Crystal record: Sn2C3 (I-4m2)

This crystal was built from Si2C3 (I-4m2; itself made from C by substitution) by replacing Si by Sn.

How was it computed?
The geometry is from r2SCAN (our DFT code, 500 eV cutoff) under symmetry constraints. Single-point runs followed with the hybrid HSE06 (our DFT code). Values from PBEsol (our DFT code) follow a separate relaxation.

Computing times, on virtual CPUs of a shared AMD EPYC server
Method | k-points | One run
r2SCAN (our DFT code) | 10×10×10 | 2.1 min on 1 CPU
r2SCAN (VASP) | 10×10×10 | not given
PBEsol (our DFT code) | 10×10×10 | 78 s on 1 CPU
revTPSS (VASP) | 10×10×10 | not given
TM (VASP) | 10×10×10 | not given
HSE06 (our DFT code) | 6×6×6 | 59 s on 4 CPUs
One run is the wall time to compute the 10-atom cell from scratch, at fixed geometry with those k-points, plus any analysis of its bands, orbitals and charges, which differs between methods.

A machine-learned potential finds that this structure, once disturbed, distorts and gains at least 348 meV per atom. The formation energy's elemental references include diamond-cubic C. The density of states is a broadened average over interpolated bands, and can be 20% or more from the value at the Fermi level itself.

What does the calculation predict?
Band gap (eV): r2SCAN gives 0.07, HSE06 gives 0.77, PBEsol gives 0.00
Formation energy (eV/atom): r2SCAN gives 1.180, PBEsol gives 1.203
Volume per atom (Å³): r2SCAN gives 13.95, PBEsol gives 13.73
Density of states at E_F (states/eV per atom): PBEsol gives 0.08
Highest phonon at Γ (cm⁻¹): PBEsol gives 768

What is known of its stability?
At 0 K, PBEsol finds it unstable, with imaginary vibration at the zone centre (down to 573i cm⁻¹). In r2SCAN it is unstable against its elements.

Where are the atoms?
The crystal is tetragonal (I-4m2). Its primitive cell in extended XYZ format, in Å:
10
Lattice="0 -3.3757 0 -3.3757 0 0 1.6879 -1.6879 -12.241" pbc="T T T"
C 0 0 0
C 0 -1.688 -0.853
C -1.688 -3.376 -3.481
C 0 -1.688 -6.12
C -1.688 -3.376 -8.76
C 0 -1.688 -11.388
Sn -1.688 -1.688 -2.162
Sn 0 -3.376 -4.8
Sn -1.688 -1.688 -7.441
Sn 0 -3.376 -10.079